Relaxed structures: PtCo2CuRuAl5

A uniaxial stress strained PtCo2CuRuAl5 along [010]. Positive strain is tensile. Indices refer to the conventional cell of the ordered crystal (Cm). The atoms and the rest of the lattice relaxed, so that the only stress is the imposed one.

PtCo2CuRuAl5 (Cm), -3% uniaxial strain along [010], relaxed in r2SCAN (VASP):
{"group": "Cm", "cell": {"a": 12.148, "b": 3.887, "c": 6.938, "beta": 123.27}, "sites": [["Al", "2a", 0.1386, 0.5, 0.2478], ["Al", "2a", 0.1613, 0, 0.8708], ["Al", "2a", 0.3455, 0.5, 0.1487], ["Al", "2a", 0.3611, 0, 0.7332], ["Al", "2a", 0.4933, 0, 0.4837], ["Co", "2a", 0.2367, 0.5, 0.7281], ["Co", "2a", 0.2616, 0, 0.2804], ["Cu", "2a", 0.3949, 0.5, 0.5502], ["Pt", "2a", 0.4965, 0.5, 0.9931], ["Ru", "2a", 0.1104, 0, 0.4639]]}

PtCo2CuRuAl5 (Cm), -3% uniaxial strain along [010], relaxed in PBEsol (VASP):
{"group": "Cm", "cell": {"a": 12.111, "b": 3.887, "c": 6.917, "beta": 123.17}, "sites": [["Al", "2a", 0.1375, 0.5, 0.2467], ["Al", "2a", 0.1613, 0, 0.8699], ["Al", "2a", 0.3465, 0.5, 0.1489], ["Al", "2a", 0.3613, 0, 0.7353], ["Al", "2a", 0.4941, 0, 0.4863], ["Co", "2a", 0.2366, 0.5, 0.7276], ["Co", "2a", 0.2616, 0, 0.2808], ["Cu", "2a", 0.3936, 0.5, 0.5492], ["Pt", "2a", 0.4969, 0.5, 0.9927], ["Ru", "2a", 0.1106, 0, 0.4626]]}

PtCo2CuRuAl5 (Cm), -1.5% uniaxial strain along [010], relaxed in r2SCAN (VASP):
{"group": "Cm", "cell": {"a": 12.073, "b": 3.947, "c": 6.9, "beta": 123.16}, "sites": [["Al", "2a", 0.1381, 0.5, 0.2476], ["Al", "2a", 0.1626, 0, 0.8714], ["Al", "2a", 0.3446, 0.5, 0.1488], ["Al", "2a", 0.3618, 0, 0.7344], ["Al", "2a", 0.4935, 0, 0.4834], ["Co", "2a", 0.2367, 0.5, 0.7254], ["Co", "2a", 0.2613, 0, 0.2817], ["Cu", "2a", 0.3949, 0.5, 0.5501], ["Pt", "2a", 0.4966, 0.5, 0.9933], ["Ru", "2a", 0.1099, 0, 0.464]]}

PtCo2CuRuAl5 (Cm), -1.5% uniaxial strain along [010], relaxed in PBEsol (VASP):
{"group": "Cm", "cell": {"a": 12.038, "b": 3.947, "c": 6.881, "beta": 123.09}, "sites": [["Al", "2a", 0.137, 0.5, 0.2466], ["Al", "2a", 0.1625, 0, 0.8705], ["Al", "2a", 0.3454, 0.5, 0.1489], ["Al", "2a", 0.3621, 0, 0.7365], ["Al", "2a", 0.4942, 0, 0.4856], ["Co", "2a", 0.2366, 0.5, 0.7248], ["Co", "2a", 0.2612, 0, 0.282], ["Cu", "2a", 0.3939, 0.5, 0.5494], ["Pt", "2a", 0.497, 0.5, 0.993], ["Ru", "2a", 0.11, 0, 0.4627]]}

PtCo2CuRuAl5 (Cm), +1.5% uniaxial strain along [010], relaxed in r2SCAN (VASP):
{"group": "Cm", "cell": {"a": 11.957, "b": 4.068, "c": 6.842, "beta": 123.09}, "sites": [["Al", "2a", 0.0061, 0.5, 0.5175], ["Al", "2a", 0.1371, 0.5, 0.2639], ["Al", "2a", 0.1569, 0, 0.8514], ["Al", "2a", 0.3354, 0.5, 0.1276], ["Al", "2a", 0.363, 0, 0.7526], ["Co", "2a", 0.2391, 0.5, 0.7159], ["Co", "2a", 0.2633, 0, 0.2788], ["Cu", "2a", 0.1048, 0, 0.4498], ["Pt", "2a", 0.0032, 0, 0.0065], ["Ru", "2a", 0.3911, 0.5, 0.536]]}

PtCo2CuRuAl5 (Cm), +1.5% uniaxial strain along [010], relaxed in PBEsol (VASP):
{"group": "Cm", "cell": {"a": 11.921, "b": 4.068, "c": 6.822, "beta": 123.03}, "sites": [["Al", "2a", 0.1359, 0.5, 0.2465], ["Al", "2a", 0.1644, 0, 0.8715], ["Al", "2a", 0.3437, 0.5, 0.1485], ["Al", "2a", 0.3633, 0, 0.7381], ["Al", "2a", 0.4946, 0, 0.4846], ["Co", "2a", 0.2367, 0.5, 0.7207], ["Co", "2a", 0.2608, 0, 0.2846], ["Cu", "2a", 0.3944, 0.5, 0.5494], ["Pt", "2a", 0.4971, 0.5, 0.9933], ["Ru", "2a", 0.109, 0, 0.4627]]}

PtCo2CuRuAl5 (Cm), +3% uniaxial strain along [010], relaxed in r2SCAN (VASP):
{"group": "Cm", "cell": {"a": 11.909, "b": 4.128, "c": 6.817, "beta": 123.09}, "sites": [["Al", "2a", 0.1365, 0.5, 0.2472], ["Al", "2a", 0.1654, 0, 0.873], ["Al", "2a", 0.3425, 0.5, 0.1484], ["Al", "2a", 0.3634, 0, 0.7368], ["Al", "2a", 0.4941, 0, 0.4822], ["Co", "2a", 0.2367, 0.5, 0.7193], ["Co", "2a", 0.2608, 0, 0.2854], ["Cu", "2a", 0.3952, 0.5, 0.5501], ["Pt", "2a", 0.4969, 0.5, 0.9936], ["Ru", "2a", 0.1085, 0, 0.464]]}

PtCo2CuRuAl5 (Cm), +3% uniaxial strain along [010], relaxed in PBEsol (VASP):
{"group": "Cm", "cell": {"a": 11.873, "b": 4.128, "c": 6.798, "beta": 123.04}, "sites": [["Al", "2a", 0.0052, 0.5, 0.5157], ["Al", "2a", 0.1361, 0.5, 0.2612], ["Al", "2a", 0.1571, 0, 0.8518], ["Al", "2a", 0.3347, 0.5, 0.1279], ["Al", "2a", 0.3646, 0, 0.7535], ["Co", "2a", 0.2394, 0.5, 0.7141], ["Co", "2a", 0.2632, 0, 0.2812], ["Cu", "2a", 0.1055, 0, 0.4507], ["Pt", "2a", 0.0028, 0, 0.0066], ["Ru", "2a", 0.3915, 0.5, 0.5373]]}

PtCo2CuRuAl5 (Cm), +3% uniaxial strain along [010], other dimensions held, relaxed in r2SCAN (VASP):
{"group": "Cm", "cell": {"a": 12.012, "b": 4.128, "c": 6.869, "beta": 123.11}, "sites": [["Al", "2a", 0.1371, 0.5, 0.2485], ["Al", "2a", 0.1647, 0, 0.8725], ["Al", "2a", 0.3432, 0.5, 0.1487], ["Al", "2a", 0.3626, 0, 0.7356], ["Al", "2a", 0.494, 0, 0.4814], ["Co", "2a", 0.2368, 0.5, 0.7201], ["Co", "2a", 0.2607, 0, 0.2847], ["Cu", "2a", 0.3954, 0.5, 0.5503], ["Pt", "2a", 0.4969, 0.5, 0.9937], ["Ru", "2a", 0.1087, 0, 0.4644]]}

PtCo2CuRuAl5 (Cm), +3% uniaxial strain along [010], other dimensions held, relaxed in PBEsol (VASP):
{"group": "Cm", "cell": {"a": 11.975, "b": 4.128, "c": 6.85, "beta": 123.04}, "sites": [["Al", "2a", 0.0054, 0.5, 0.5165], ["Al", "2a", 0.1369, 0.5, 0.2623], ["Al", "2a", 0.1562, 0, 0.8514], ["Al", "2a", 0.3355, 0.5, 0.1284], ["Al", "2a", 0.364, 0, 0.7524], ["Co", "2a", 0.2395, 0.5, 0.7148], ["Co", "2a", 0.2631, 0, 0.2805], ["Cu", "2a", 0.1053, 0, 0.4504], ["Pt", "2a", 0.0028, 0, 0.0064], ["Ru", "2a", 0.3912, 0.5, 0.5369]]}
